Crystal record: Ta3Nb3C4 (Amm2)

This crystal was modelled from Nb3B2 (P4/mbm) by replacing B by C, then replacing 50% of the Nb by Ta in an ordered pattern.

We optimised the atoms and lattice with plane-wave r2SCAN in our DFT code, keeping the symmetry. For comparison we relaxed it with the hybrid HSE06 (our DFT code), PBEsol (our DFT code) and the machine-learned potential PET-OMat-S.

Computing times, on virtual CPUs of a shared Intel Xeon server
Method | k-points | One run
r2SCAN (our DFT code) | 5×5×10 | 1.9 min on 1 CPU
PBEsol (our DFT code) | 5×5×10 | 56 s on 1 CPU
r2SCAN+SOC (our DFT code) | 5×5×10 | 4.4 min on 1 CPU
mBEEF (VASP) | 5×5×10 | not given
HSE06 (our DFT code) | 5×5×10 | 2.6 min on 4 CPUs
PET-OMat-S | n/a | under 1 s on 1 CPU
One run is the wall time to compute the 10-atom cell from scratch, at fixed geometry with those k-points, plus any analysis of its bands, orbitals and charges, which differs between methods.

The formation energy's elemental references include diamond-cubic C. HSE06 tends to make a metal's bands too wide and its moments too large, so a GGA is often nearer to measurement. The density of states is a broadened average over interpolated bands, and can be 20% or more from the value at the Fermi level itself.

The crystal is orthorhombic, Amm2 (No. 38), with a = 3.156 Å, b = 8.735 Å, c = 8.750 Å. Its sites are C 4d (0, 0.348, 0.498), 2a (0, 0, 0.651), 2a (0, 0, 0.353); Nb 4d (0, 0.249, 0.249), 2b (1/2, 0, 0.158); Ta 4e (1/2, 0.157, 0.499), 2b (1/2, 0, 0.845).

Property | Method and value
Formation energy (eV/atom) | r2SCAN gives −0.258, HSE06 gives −0.276, PBEsol gives −0.248, PET-OMat-S gives −0.157
Volume per atom (Å³) | r2SCAN gives 12.06, HSE06 gives 11.91, PBEsol gives 11.82, PET-OMat-S gives 12.28
Bulk modulus (GPa) | PBEsol gives 291, PET-OMat-S gives 255
Density of states within 0.4 eV of E_F (states/eV per atom) | r2SCAN gives 0.41, HSE06 gives 0.33, PBEsol gives 0.43
Shear modulus (GPa) | PBEsol gives 157, PET-OMat-S gives 106
Debye temperature from elasticity (K) | PBEsol gives 521, PET-OMat-S gives 434

It has no band gap in r2SCAN, and the states at the Fermi level are mainly Nb d and Ta d. It has none in HSE06 either.

At 0 K, r2SCAN finds no imaginary vibration at the zone centre.